Tetragonal Pt3Fe2Ni5 from first principles

This crystal was modelled from Mn3Fe2Ni5 (P4/mmm; itself made from NiMn by substitution) by replacing Mn by Pt.

PBE: plane-wave DFT (Quantum ESPRESSO), gave the structure

Computing times, on virtual CPUs of a shared server
Method | k-points | One run
PBE (Quantum ESPRESSO) | 11×11×2 | 6 min on 16 CPUs
One run is the wall time to compute the 10-atom cell from scratch, at fixed geometry with those k-points, plus any analysis of its bands, orbitals and charges, which differs between methods.

A machine-learned potential finds that this structure, once disturbed, distorts and gains at least 56 meV per atom. The density of states is a broadened average over interpolated bands, and can be 20% or more from the value at the Fermi level itself. The spins were started parallel, and another order may lie lower.

The crystal is tetragonal (P4/mmm). Its primitive cell in extended XYZ format, in Å:
10
Lattice="-3.033 0 0 0 -3.033 0 0 0 13.7661" pbc="T T T"
Pt 0 0 9.781
Pt 0 0 3.985
Pt 0 0 6.883
Fe 0 0 12.427
Fe 0 0 1.339
Ni -1.516 -1.516 11.284
Ni -1.516 -1.516 0
Ni -1.516 -1.516 2.482
Ni -1.516 -1.516 5.442
Ni -1.516 -1.516 8.324

Formation energy (eV/atom): PBE gives −0.033
Spin moment per atom (μB): PBE gives 0.94
Volume per atom (Å³): PBE gives 12.66
Density of states at E_F (states/eV per atom): PBE gives 1.10

It has no band gap in PBE, and the states at the Fermi level are mainly Ni d and Pt d. The machine-learned potential SevenNet-0 has no result, as it relaxes the crystal to another structure.